Cubic FeNbF6 from first principles

The starting structure is Materials Project mp-541138.

Method
The geometry is from PBEsol (GPAW, 600 eV cutoff) under symmetry constraints. Values from LDA (VASP) follow a separate relaxation.

Computing times, on virtual CPUs of a shared Intel Xeon server
Method | k-points | One run
PBEsol (GPAW) | 8×8×8 | 90 s on 4 CPUs
LDA (VASP) | 8×8×8 | not given
r2SCAN (VASP) | 8×8×8 | not given
MS0 (VASP) | 8×8×8 | not given
One run is the wall time to compute the 8-atom cell from scratch, at fixed geometry with those k-points, plus any analysis of its bands, orbitals and charges, which differs between methods.

PBEsol often misses the gap of magnetic compounds like this one. The density of states is a broadened average over interpolated bands, and can be 20% or more from the value at the Fermi level itself. The spins were started parallel.

Structure
Cubic, Fm-3m (No. 225), with a = 7.990 Å
F 24e (0, 0, 0.255)
Fe 4a (0, 0, 0)
Nb 4b (0, 0, 1/2)

Stability
At 0 K, PBEsol in the program Quantum ESPRESSO finds no imaginary vibration at the zone centre.

Properties
Property | Method and value
Formation energy (eV/atom) | PBEsol gives −2.585
Spin moment per atom (μB) | PBEsol gives 0.38, LDA gives 0.38
Volume per atom (Å³) | PBEsol gives 15.94, LDA gives 15.51
Density of states within 0.4 eV of E_F (states/eV per atom) | PBEsol gives 0.57, LDA gives 0.57

It has no band gap in PBEsol, and the states at the Fermi level are mainly Fe d and Nb d. The hybrid HSE06 in the program VASP has no result, as it failed a test of convergence.